Relaxed structures: Ga2SbAs

In Ga2SbAs, every Ga atom was replaced by Al or In. Each began in the structure of Ga2SbAs, and the atoms and the lattice relaxed within its symmetry.

Al2SbAs (P-4m2), relaxed in LDA (VASP):
{"group": "P-4m2", "cell": {"a": 4.169, "c": 17.606}, "sites": [["Al", "2g", 0, 0.5, 0.2295], ["Al", "2g", 0, 0.5, 0.5903], ["Al", "2g", 0, 0.5, 0.9238], ["As", "1b", 0.5, 0.5, 0], ["As", "2e", 0, 0, 0.1527], ["Sb", "1d", 0, 0, 0.5], ["Sb", "2f", 0.5, 0.5, 0.3197]]}

In2SbAs (P-4m2), relaxed in LDA (VASP):
{"group": "P-4m2", "cell": {"a": 4.429, "c": 18.662}, "sites": [["As", "1b", 0.5, 0.5, 0], ["As", "2e", 0, 0, 0.1547], ["In", "2g", 0, 0.5, 0.2323], ["In", "2g", 0, 0.5, 0.5893], ["In", "2g", 0, 0.5, 0.9228], ["Sb", "1d", 0, 0, 0.5], ["Sb", "2f", 0.5, 0.5, 0.3216]]}

Al2SbAs (P-4m2), held on the lattice of Ga2SbAs, relaxed in LDA (VASP):
{"group": "P-4m2", "cell": {"a": 4.133, "c": 17.457}, "sites": [["Al", "2g", 0, 0.5, 0.2292], ["Al", "2g", 0, 0.5, 0.5903], ["Al", "2g", 0, 0.5, 0.9238], ["As", "1b", 0.5, 0.5, 0], ["As", "2e", 0, 0, 0.1525], ["Sb", "1d", 0, 0, 0.5], ["Sb", "2f", 0.5, 0.5, 0.3195]]}
